Relaxed structures: PtAs2

In PtAs2, a fraction x of the Pt atoms was replaced by Ni. Every composition used one cell of 12 atoms with 4 of these sites, and the atoms and the lattice relaxed.

NiPt3As8 (R-3), relaxed in r2SCAN (VASP):
{"group": "R-3", "cell": {"a": 8.42, "c": 10.303}, "sites": [["As", "6c", 0, 0, 0.3841], ["As", "18f", 0.0114, 0.2495, 0.8758], ["Ni", "3a", 0, 0, 0], ["Pt", "9e", 0, 0.5, 0]]}

NiPtAs4 (P21/c), relaxed in r2SCAN (VASP):
{"group": "P2_1/c", "cell": {"a": 5.884, "b": 5.89, "c": 5.894, "beta": 90.06}, "sites": [["As", "4e", 0.1109, 0.6247, 0.1232], ["As", "4e", 0.3727, 0.1122, 0.1133], ["Ni", "2a", 0, 0, 0], ["Pt", "2d", 0.5, 0, 0.5]]}

Ni3PtAs8 (R-3), relaxed in r2SCAN (VASP):
{"group": "R-3", "cell": {"a": 8.239, "c": 10.067}, "sites": [["As", "6c", 0, 0, 0.3781], ["As", "18f", 0.0054, 0.2597, 0.8695], ["Ni", "9e", 0, 0.5, 0], ["Pt", "3a", 0, 0, 0]]}

NiAs2 (Pa-3), relaxed in r2SCAN (VASP):
{"group": "Pa-3", "cell": {"a": 5.748}, "sites": [["As", "8c", 0.122, 0.622, 0.878], ["Ni", "4a", 0, 0, 0]]}
